Relaxed structures: Mn2Au10AlIn

In Mn2Au10AlIn, the spins of the Mn atoms were started parallel, alternating in sign from one plane of Mn to the next, or absent. Indices refer to the conventional cell of the ordered crystal (I4/mmm). On the tetragonal axes of the simpler crystal in which Al and In aren't told apart, (101) is of the type {111}. The atoms, the lattice and the sizes of the moments relaxed in each state.

Mn2Au10AlIn (I4/mmm), spins ferromagnetic, relaxed in PBEsol (GPAW):
{"group": "I4/mmm", "cell": {"a": 5.763, "c": 15.254}, "sites": [["Al", "2b", 0, 0, 0.5], ["Au", "4e", 0, 0, 0.2468], ["Au", "16m", 0.2449, 0.2449, 0.3822], ["In", "2a", 0, 0, 0], ["Mn", "4d", 0, 0.5, 0.25]]}

Mn2Au10AlIn (I4/mmm), spins ferromagnetic, relaxed in BEEF-vdW (VASP) (doubtful: it relaxed to a cell whose proportions differ from the given one's by over 8%):
{"group": "I4/mmm", "cell": {"a": 6.089, "c": 14.784}, "sites": [["Al", "2b", 0, 0, 0.5], ["Au", "4e", 0, 0, 0.2435], ["Au", "16m", 0.2412, 0.2412, 0.3846], ["In", "2a", 0, 0, 0], ["Mn", "4d", 0, 0.5, 0.25]]}

Mn2Au10AlIn (I4/mmm), spins ferromagnetic, relaxed in r2SCAN (VASP):
{"group": "I4/mmm", "cell": {"a": 5.924, "c": 14.73}, "sites": [["Al", "2b", 0, 0, 0.5], ["Au", "4e", 0, 0, 0.2447], ["Au", "16m", 0.2425, 0.2425, 0.384], ["In", "2a", 0, 0, 0], ["Mn", "4d", 0, 0.5, 0.25]]}

Mn2Au10AlIn (I4/mmm), spins alternating (101) planes, relaxed in PBEsol (GPAW):
{"group": "I4/mmm", "cell": {"a": 5.653, "c": 15.887}, "sites": [["Al", "2b", 0, 0, 0.5], ["Au", "4e", 0, 0, 0.2476], ["Au", "16m", 0.2461, 0.2461, 0.3816], ["In", "2a", 0, 0, 0], ["Mn", "4d", 0, 0.5, 0.25]]}

Mn2Au10AlIn (I4/mmm), no spin, relaxed in PBEsol (GPAW):
{"group": "I4/mmm", "cell": {"a": 5.593, "c": 15.774}, "sites": [["Al", "2b", 0, 0, 0.5], ["Au", "4e", 0, 0, 0.2477], ["Au", "16m", 0.2462, 0.2462, 0.3791], ["In", "2a", 0, 0, 0], ["Mn", "4d", 0, 0.5, 0.25]]}

Mn2Au10AlIn (I4/mmm), no spin, relaxed in BEEF-vdW (VASP):
{"group": "I4/mmm", "cell": {"a": 5.85, "c": 15.448}, "sites": [["Al", "2b", 0, 0, 0.5], ["Au", "4e", 0, 0, 0.2455], ["Au", "16m", 0.2436, 0.2436, 0.38], ["In", "2a", 0, 0, 0], ["Mn", "4d", 0, 0.5, 0.25]]}

Mn2Au10AlIn (I4/mmm), no spin, relaxed in r2SCAN (VASP):
{"group": "I4/mmm", "cell": {"a": 5.649, "c": 15.68}, "sites": [["Al", "2b", 0, 0, 0.5], ["Au", "4e", 0, 0, 0.2468], ["Au", "16m", 0.2452, 0.2452, 0.3797], ["In", "2a", 0, 0, 0], ["Mn", "4d", 0, 0.5, 0.25]]}
